FePTe4 (C2/m)

This crystal was modelled from MnPSe4 (C2/m) by replacing Mn by Fe, then replacing Se by Te.

VASP relaxed the cell in r2SCAN+rVV10, with PBE PAW potentials (P, Fe, Te), a 450 eV cutoff, Gaussian smearing of 0.1 eV. That geometry also served for r2SCAN-L (VASP). A copy was also relaxed with rev-vdW-DF2 (VASP).

Computing times, on virtual CPUs of a shared Intel Xeon server
Method | k-points | One run
r2SCAN+rVV10 (VASP) | 11×7×11 | not given
rev-vdW-DF2 (VASP) | 11×7×11 | not given
r2SCAN-L (VASP) | 11×7×11 | not given
PBEsol+DMFT (w2dynamics) | 10×10×6 | 8.6 min on 8 CPUs
One run is the wall time to compute the 6-atom cell from scratch, at fixed geometry with those k-points, plus any analysis of its bands, orbitals and charges, which differs between methods. DMFT's k-points and times are for primitive cells, which can have fewer atoms, and one run covers its bands and all the iterations of its loop.

The properties listed below are for a state with no moment on Fe. The formation energy's elemental references include orthorhombic P. r2SCAN-L is an orbital-free form of r2SCAN, which takes the density's Laplacian in place of the kinetic energy density. The density of states is a broadened average over interpolated bands, and can be 20% or more from the value at the Fermi level itself.

Method | Formation energy (eV/atom) | Volume per atom (Å³) | Density of states at E_F (states/eV per atom)
r2SCAN+rVV10 | 0.086 | 24.84 | 0.52
rev-vdW-DF2 | −0.001 | 24.66 | 0.65
r2SCAN-L | n/a | n/a | 0.60

It has no band gap in r2SCAN+rVV10, and the states at the Fermi level are mainly Fe d and Te p. Dynamical mean-field theory (PBEsol+DMFT in w2dynamics; U = 6.6 eV and J = 0.82 eV on Fe d; a static U of 2 eV on P p and 2 eV on Te p) describes the paramagnet at 600 K. Such results depend on U and J, and some true Mott insulators stay metals. The paramagnet is a Fermi liquid. It has a mass enhancement of 1.6 and unscreened d moments of up to 0.7 μB.

In r2SCAN+rVV10 it is unstable against its elements.

data_FePTe4
_symmetry_space_group_name_H-M 'C2/m'
_symmetry_Int_Tables_number 12
_cell_length_a 12.228
_cell_length_b 3.705
_cell_length_c 6.694
_cell_angle_alpha 90
_cell_angle_beta 100.55
_cell_angle_gamma 90
loop_
_atom_site_label
_atom_site_fract_x
_atom_site_fract_y
_atom_site_fract_z
P1 0 0.5 0.5
Fe1 0 0 0
Te1 0.1244 0 0.3444
Te2 0.3846 0 0.1194